Relaxed structures: Cu2SnS3

The amount of P in Cu2SnS3 was varied, by putting it in place of one S atom (site 1 of 3) in cells of 36 and 12 atoms. In each cell the atoms and the lattice relaxed.

P substituting for S (site 1 of 3) in Cu2SnS3 (Cc), 5.56% P, relaxed in r2SCAN:
36
Lattice="-5.7528 5.5418 3.1284 5.7351 5.5296 3.1177 -0.0037 8.9005 -6.2691" pbc="T T T"
Cu -2.854 11.147 -3.101
Cu 2.828 14.489 -3.082
Cu -0.947 7.807 -3.015
Cu 0.933 11.129 -3.037
Cu -0.969 14.452 -3.016
S 0.963 6.7 -2.411
S -0.974 10.028 -2.431
S 0.953 13.352 -2.409
S -2.78 13.27 -2.252
S 2.747 9.949 -2.213
S 4.699 13.387 -2.223
Sn -0.977 3.228 0.037
Sn 1.037 6.605 0.004
Sn -1.094 9.95 -0.022
Sn 1.043 13.298 -0.004
Cu -2.921 13.378 0.036
Sn -1.089 16.623 -0.017
Cu -2.937 6.711 0.072
Cu -4.828 10.019 0.14
Cu 2.869 10.046 0.076
S 4.738 8.921 0.726
S 3.01 5.534 0.897
S -1.07 5.613 0.921
S -3.017 8.843 0.915
S 1.014 8.947 0.922
S 2.974 12.177 0.901
S -1.056 12.279 0.927
S 1.019 15.622 0.933
P 1.133 2.361 1.018
Sn -4.676 5.623 3.168
Cu -2.867 8.92 3.208
Cu 0.933 8.891 3.243
Cu -0.93 12.252 3.265
S -0.968 7.775 3.837
S 0.943 11.087 3.851
S 2.73 7.721 4.005

P substituting for S (site 1 of 3) in Cu2SnS3 (Cc), 5.56% P, relaxed in LDA:
36
Lattice="-5.6512 5.4411 3.0727 5.6357 5.4306 3.0628 -0.0027 8.7435 -6.1644" pbc="T T T"
Cu -0.928 7.669 -2.971
Cu -2.811 10.946 -3.047
Cu 0.916 10.935 -2.959
Cu -0.947 14.194 -2.978
Cu 2.787 14.228 -3.031
S 0.946 6.582 -2.409
S -0.956 9.849 -2.433
S 0.937 13.118 -2.409
S 2.663 9.755 -2.165
S -2.698 13.02 -2.202
S 4.587 13.172 -2.165
Sn -0.964 3.167 0.037
Sn 1.021 6.483 0.004
Sn -1.082 9.767 -0.027
Cu -2.86 13.134 0.035
Sn 1.028 13.059 -0.006
Sn -1.069 16.321 -0.021
Cu -2.879 6.588 0.066
Cu -4.745 9.842 0.128
Cu 2.815 9.864 0.07
S 4.658 8.76 0.679
S 2.995 5.42 0.897
S -1.087 5.525 0.928
S -3.004 8.663 0.912
S 1.027 8.808 0.925
S 2.959 11.941 0.895
S -1.072 12.078 0.932
S 1.037 15.365 0.94
P 1.144 2.34 1.021
Sn -4.593 5.519 3.113
Cu -2.79 8.776 3.139
Cu 0.914 8.73 3.172
Cu -0.91 12.032 3.189
S -0.948 7.632 3.731
S 0.926 10.887 3.748
S 2.65 7.567 3.949

P substituting for S (site 1 of 3) in Cu2SnS3 (Cc), 16.7% P, relaxed in r2SCAN:
12
Lattice="-5.7293 -1.0885 3.1363 5.7282 -1.1433 3.1147 -0.0317 6.6655 0.0074" pbc="T T T"
S -1.089 5.613 0.915
P 1.108 2.358 1.018
Sn 4.73 2.113 3.149
Cu 2.798 -1.073 3.166
Sn -4.688 -1.023 3.188
Cu 0.917 2.23 3.239
Cu -2.876 2.278 3.193
Cu -0.933 -1.076 3.252
S -0.993 1.135 3.842
S 0.917 4.434 3.874
S 2.715 1.047 4.026
S -2.781 4.416 4.025

P substituting for S (site 1 of 3) in Cu2SnS3 (Cc), 16.7% P, relaxed in LDA:
12
Lattice="-5.6264 -1.0727 3.0774 5.6271 -1.1191 3.0622 -0.0268 6.5505 0.0089" pbc="T T T"
S -1.103 5.529 0.921
P 1.12 2.337 1.023
Cu 2.755 -1.057 3.114
Sn -4.606 -1.009 3.131
Sn 4.644 2.074 3.094
Cu -2.799 2.251 3.127
Cu -0.917 -1.059 3.178
Cu 0.901 2.198 3.208
S -0.97 1.11 3.734
S 0.901 4.362 3.772
S 2.634 1.011 3.969
S -2.697 4.324 3.967
